Trigonal SrAgZnGa from first principles

This crystal was modelled from SrPdZnGa (R3m) by replacing Pd by Ag.

How was it computed?
We optimised the atoms and lattice with plane-wave r2SCAN in our DFT code, keeping the symmetry. We then ran RPA@r2SCAN (VASP) on the result. For comparison we relaxed it with the hybrid HSE06 (our DFT code) and PBEsol (our DFT code).

Computing times, on virtual CPUs of a shared AMD EPYC server
Method | k-points | One run
r2SCAN (our DFT code) | 9×9×9 | 58 s on 1 CPU
r2SCAN (GPAW) | 9×9×9 | not given
PBEsol (our DFT code) | 9×9×9 | 32 s on 1 CPU
revTPSS (VASP) | 9×9×9 | not given
HSE06 (our DFT code) | 7×7×7 | 80 s on 4 CPUs
RPA@r2SCAN (VASP) | n/a | not given
One run is the wall time to compute the 4-atom cell from scratch, at fixed geometry with those k-points, plus any analysis of its bands, orbitals and charges, which differs between methods. The RPA's time for a cell covers about twenty starts of its program, on the primitive cell and several k-meshes, which count as one run.

The RPA's numerical error is about 5 meV per atom in a crystal with a clear gap and 15 in one without, or at times three times that, so it doesn't resolve smaller differences. HSE06 tends to make a metal's bands too wide and its moments too large, so a GGA is often nearer to measurement. The density of states is a broadened average over interpolated bands, and can be 20% or more from the value at the Fermi level itself.

Where are the atoms?
data_SrAgZnGa
_symmetry_space_group_name_H-M 'R3m'
_symmetry_Int_Tables_number 160
_cell_length_a 4.453
_cell_length_b 4.453
_cell_length_c 16.584
_cell_angle_alpha 90
_cell_angle_beta 90
_cell_angle_gamma 120
loop_
_atom_site_label
_atom_site_fract_x
_atom_site_fract_y
_atom_site_fract_z
Zn1 0 0 0.4951
Ga1 0 0 0.1958
Sr1 0 0 0.994
Ag1 0 0 0.7961

What does the calculation predict?
Formation energy (eV/atom): r2SCAN gives −0.284, HSE06 gives −0.269, PBEsol gives −0.261, RPA@r2SCAN gives −0.242
Volume per atom (Å³): r2SCAN gives 23.73, HSE06 gives 24.51, PBEsol gives 23.10
Bulk modulus (GPa): HSE06 gives 42, PBEsol gives 47
Density of states at E_F (states/eV per atom): r2SCAN gives 0.48, HSE06 gives 0.37, PBEsol gives 0.54
Shear modulus (GPa): HSE06 gives 20, PBEsol gives 22
Debye temperature from elasticity (K): HSE06 gives 218, PBEsol gives 225
Highest phonon at Γ (cm⁻¹): r2SCAN gives 186, HSE06 gives 177, PBEsol gives 193

It has no band gap in r2SCAN. It has none in HSE06 either.

What is known of its stability?
At 0 K, r2SCAN finds no imaginary vibration at the zone centre.